Relaxed structures: InSb

One point defect at a time was put into InSb: Sb vacancy; In-on-Sb antisite; H interstitial. The perfect cell has 32 atoms. Its lattice was held, and the atoms relaxed.

A neutral In-on-Sb antisite in InSb (F-43m), 32-atom cell, relaxed in PBE (VASP):
{"group": "I-43m", "cell": {"a": 13.271}, "sites": [["In", "2a", 0, 0, 0], ["In", "8c", 0.1233, 0.1233, 0.8767], ["In", "24g", 0.1244, 0.1244, 0.3737], ["Sb", "6b", 0, 0, 0.5], ["Sb", "24g", 0.0009, 0.2501, 0.7499]]}

A neutral H interstitial in InSb (F-43m), 32-atom cell, relaxed in PBE (VASP):
{"group": "R3m", "cell": {"a": 18.767, "c": 11.493}, "sites": [["H", "3a", 0, 0, 0.1206], ["In", "3a", 0, 0, 0.2988], ["In", "9b", 0.0871, 0.1741, 0.916], ["In", "9b", 0.1668, 0.3337, 0.587], ["In", "9b", 0.1676, 0.0838, 0.5896], ["In", "18c", 0.0017, 0.2518, 0.2539], ["Sb", "3a", 0, 0, 0.9653], ["Sb", "9b", 0.0836, 0.1673, 0.6678], ["Sb", "9b", 0.1667, 0.3335, 0.3384], ["Sb", "9b", 0.1718, 0.0859, 0.34], ["Sb", "18c", 0.0829, 0.4157, 0.671]]}
